Relaxed structures: Rh9Co2Zn

One point defect at a time was put into Rh9Co2Zn: Co vacancy; Rh vacancy (site 1 of 4); O interstitial. The perfect cell has 48 atoms. Its lattice was held, and the atoms relaxed.

Rh9Co2Zn (P4/mmm), spin-polarized, relaxed in r2SCAN:
{"group": "P4/mmm", "cell": {"a": 3.765, "c": 11.324}, "sites": [["Co", "2g", 0, 0, 0.3314], ["Rh", "1c", 0.5, 0.5, 0], ["Rh", "2e", 0, 0.5, 0.5], ["Rh", "2h", 0.5, 0.5, 0.3356], ["Rh", "4i", 0, 0.5, 0.1716], ["Zn", "1a", 0, 0, 0]]}

Rh9Co2Zn (P4/mmm), spin-polarized, relaxed in PBEsol:
{"group": "P4/mmm", "cell": {"a": 3.734, "c": 11.269}, "sites": [["Co", "2g", 0, 0, 0.3315], ["Rh", "1c", 0.5, 0.5, 0], ["Rh", "2e", 0, 0.5, 0.5], ["Rh", "2h", 0.5, 0.5, 0.336], ["Rh", "4i", 0, 0.5, 0.172], ["Zn", "1a", 0, 0, 0]]}

A neutral Co vacancy in Rh9Co2Zn (P4/mmm), 48-atom cell, spin-polarized, relaxed in r2SCAN:
{"group": "I4mm", "cell": {"a": 7.53, "c": 22.648}, "sites": [["Co", "2a", 0, 0, 0.3334], ["Co", "2a", 0, 0, 0.6653], ["Co", "2a", 0, 0, 0.8345], ["Co", "4b", 0, 0.5, 0.1659], ["Co", "4b", 0, 0.5, 0.3329], ["Rh", "8c", 0.2491, 0.2491, 0.1679], ["Rh", "8c", 0.2496, 0.2496, 0.0001], ["Rh", "8c", 0.2497, 0.2497, 0.3321], ["Rh", "8d", 0, 0.2479, 0.0866], ["Rh", "8d", 0, 0.2495, 0.2494], ["Rh", "8d", 0, 0.2495, 0.7499], ["Rh", "8d", 0, 0.25, 0.4142], ["Rh", "8d", 0, 0.25, 0.586], ["Rh", "8d", 0, 0.2503, 0.9142], ["Zn", "2a", 0, 0, 0.0003], ["Zn", "2a", 0, 0, 0.4998], ["Zn", "4b", 0, 0.5, 0.001]]}

A neutral Co vacancy in Rh9Co2Zn (P4/mmm), 48-atom cell, spin-polarized, relaxed in PBEsol:
{"group": "I4mm", "cell": {"a": 7.468, "c": 22.537}, "sites": [["Co", "2a", 0, 0, 0.3334], ["Co", "2a", 0, 0, 0.6656], ["Co", "2a", 0, 0, 0.8344], ["Co", "4b", 0, 0.5, 0.1659], ["Co", "4b", 0, 0.5, 0.3329], ["Rh", "8c", 0.2485, 0.2485, 0.168], ["Rh", "8c", 0.2499, 0.2499, 0.832], ["Rh", "8c", 0.2499, 0.2499, 0.0001], ["Rh", "8d", 0, 0.2484, 0.0866], ["Rh", "8d", 0, 0.2493, 0.2495], ["Rh", "8d", 0, 0.2497, 0.75], ["Rh", "8d", 0, 0.25, 0.9141], ["Rh", "8d", 0, 0.2501, 0.4139], ["Rh", "8d", 0, 0.2502, 0.5862], ["Zn", "2a", 0, 0, 0.0004], ["Zn", "2a", 0, 0, 0.4999], ["Zn", "4b", 0, 0.5, 0.0008]]}

A neutral Rh vacancy (site 1 of 4) in Rh9Co2Zn (P4/mmm), 48-atom cell, spin-polarized, relaxed in r2SCAN:
{"group": "I4/mmm", "cell": {"a": 7.53, "c": 22.648}, "sites": [["Co", "16m", 0.2497, 0.2497, 0.3344], ["Rh", "2b", 0, 0, 0.5], ["Rh", "4c", 0, 0.5, 0], ["Rh", "4e", 0, 0, 0.167], ["Rh", "4e", 0, 0, 0.332], ["Rh", "8g", 0, 0.5, 0.1667], ["Rh", "16n", 0, 0.2484, 0.0854], ["Rh", "16n", 0, 0.2493, 0.4147], ["Rh", "16n", 0, 0.2507, 0.2495], ["Zn", "8h", 0.245, 0.245, 0]]}

A neutral Rh vacancy (site 1 of 4) in Rh9Co2Zn (P4/mmm), 48-atom cell, spin-polarized, relaxed in PBEsol:
{"group": "I4/mmm", "cell": {"a": 7.468, "c": 22.537}, "sites": [["Co", "16m", 0.2493, 0.2493, 0.1657], ["Rh", "2a", 0, 0, 0], ["Rh", "4c", 0, 0.5, 0], ["Rh", "4e", 0, 0, 0.168], ["Rh", "4e", 0, 0, 0.3327], ["Rh", "8g", 0, 0.5, 0.1671], ["Rh", "16n", 0, 0.2489, 0.414], ["Rh", "16n", 0, 0.2495, 0.0853], ["Rh", "16n", 0, 0.2505, 0.2505], ["Zn", "8h", 0.2434, 0.2434, 0.5]]}

A neutral O interstitial in Rh9Co2Zn (P4/mmm), 48-atom cell, spin-polarized, relaxed in r2SCAN:
{"group": "Immm", "cell": {"a": 7.53, "b": 7.53, "c": 22.648}, "sites": [["Co", "8l", 0, 0.2499, 0.1668], ["Co", "8l", 0, 0.2524, 0.3334], ["O", "2c", 0, 0, 0.5], ["Rh", "4e", 0.2439, 0, 0], ["Rh", "4f", 0.2258, 0.5, 0], ["Rh", "4i", 0, 0, 0.0866], ["Rh", "4i", 0, 0, 0.2498], ["Rh", "4i", 0, 0, 0.4085], ["Rh", "4j", 0, 0.5, 0.0876], ["Rh", "4j", 0, 0.5, 0.25], ["Rh", "4j", 0, 0.5, 0.4122], ["Rh", "8k", 0.25, 0.25, 0.25], ["Rh", "8m", 0.2496, 0.5, 0.1684], ["Rh", "8m", 0.2496, 0, 0.1682], ["Rh", "16o", 0.2481, 0.2494, 0.0868], ["Zn", "4g", 0, 0.2433, 0], ["Zn", "4h", 0, 0.2773, 0.5]]}

A neutral O interstitial in Rh9Co2Zn (P4/mmm), 48-atom cell, spin-polarized, relaxed in PBEsol:
{"group": "Immm", "cell": {"a": 7.468, "b": 7.468, "c": 22.537}, "sites": [["Co", "8l", 0, 0.2502, 0.1669], ["Co", "8l", 0, 0.2524, 0.3332], ["O", "2c", 0, 0, 0.5], ["Rh", "4e", 0.2432, 0, 0], ["Rh", "4f", 0.2267, 0.5, 0], ["Rh", "4i", 0, 0, 0.087], ["Rh", "4i", 0, 0, 0.2496], ["Rh", "4i", 0, 0, 0.409], ["Rh", "4j", 0, 0.5, 0.0878], ["Rh", "4j", 0, 0.5, 0.2498], ["Rh", "4j", 0, 0.5, 0.4121], ["Rh", "8k", 0.25, 0.25, 0.25], ["Rh", "8m", 0.2496, 0, 0.3316], ["Rh", "8m", 0.2498, 0, 0.1683], ["Rh", "16o", 0.2485, 0.249, 0.0868], ["Zn", "4g", 0, 0.2437, 0], ["Zn", "4h", 0, 0.2777, 0.5]]}
